Crystal record: La4BiAs2Te (P-1)

La4BiAs2Te was derived from La4BiAs2Te (P2/m) by rearranging the As and Bi atoms into a pattern of space group P-1.

Method
VASP relaxed the cell in r2SCAN, with PBE PAW potentials (As, Te, La, Bi_d), a 450 eV cutoff, Gaussian smearing of 0.1 eV. A copy was also relaxed with PBEsol (VASP) and the machine-learned potential PET-OMat-S.

Computing times, on virtual CPUs of a shared Intel Xeon server
Method | k-points | One run
r2SCAN (VASP) | 4×4×4 | 6.9 min on 16 CPUs
PBEsol (VASP) | 4×4×4 | 5.1 min on 16 CPUs
TASK (VASP) | 4×4×4 | 33 min on 12 CPUs
PET-OMat-S | n/a | under 1 s on 1 CPU
One run is the wall time to compute the 16-atom cell from scratch, at fixed geometry with those k-points, plus any analysis of its bands, orbitals and charges, which differs between methods.

The density of states is a broadened average over interpolated bands, and can be 20% or more from the value at the Fermi level itself.

Structure
Triclinic, P-1 (No. 2), with a = 9.006 Å, b = 9.022 Å, c = 9.033 Å, α = 60.2°, β = 60.1°, γ = 60.1°
As 1f (1/2, 0, 1/2), 1b (0, 0, 1/2), 1h (1/2, 1/2, 1/2), 1a (0, 0, 0)
Bi 1g (0, 1/2, 1/2), 1e (1/2, 1/2, 0)
Te 1c (0, 1/2, 0), 1d (1/2, 0, 0)
La 2i (0.251, 0.235, 0.266), 2i (0.258, 0.242, 0.741), 2i (0.749, 0.236, 0.264), 2i (0.243, 0.756, 0.257)

Properties
Formation energy (eV/atom): r2SCAN gives −1.724, PBEsol gives −1.441, PET-OMat-S gives −1.444
Volume per atom (Å³): r2SCAN gives 32.54, PBEsol gives 31.16, PET-OMat-S gives 32.54
Bulk modulus (GPa): PET-OMat-S gives 57
Density of states within 0.4 eV of E_F (states/eV per atom): r2SCAN gives 0.32, PBEsol gives 0.33

It has no band gap in r2SCAN, and the states at the Fermi level are mainly La d and La f. PBEsol in the program GPAW has no result, as it didn't converge within the allowed steps.

Stability
At 0 K, PET-OMat-S finds no imaginary vibration at the zone centre. In r2SCAN another ordering, of space group P2/m, lies 33 meV/atom lower.